Relaxed structures: WAg

In WAg, every W atom was replaced by Nb or Mo. Each began in the structure of WAg, and the atoms and the lattice relaxed within its symmetry.

WAg (Cmme), relaxed in PBEsol (VASP):
{"group": "Cmme", "cell": {"a": 3.145, "b": 4.43, "c": 9.274}, "sites": [["Ag", "4g", 0, 0.25, 0.6266], ["W", "4g", 0, 0.25, 0.118]]}

WAg (Cmme), relaxed in PBE (SIESTA):
{"group": "Cmme", "cell": {"a": 3.175, "b": 4.52, "c": 9.464}, "sites": [["Ag", "4g", 0, 0.25, 0.6278], ["W", "4g", 0, 0.25, 0.1158]]}

NbAg (Cmme), relaxed in PBEsol (VASP):
{"group": "Cmme", "cell": {"a": 3.435, "b": 4.331, "c": 9.133}, "sites": [["Ag", "4g", 0, 0.25, 0.6235], ["Nb", "4g", 0, 0.25, 0.1236]]}

MoAg (Cmme), unstable to distortion according to a learned potential, relaxed in PBE (SIESTA):
{"group": "Cmme", "cell": {"a": 3.196, "b": 4.522, "c": 9.36}, "sites": [["Ag", "4g", 0, 0.25, 0.6292], ["Mo", "4g", 0, 0.25, 0.1116]]}

NbAg (Cmme), held on the lattice of WAg, relaxed in PBEsol (VASP):
{"group": "Cmme", "cell": {"a": 3.145, "b": 4.43, "c": 9.274}, "sites": [["Ag", "4g", 0, 0.25, 0.6227], ["Nb", "4g", 0, 0.25, 0.125]]}
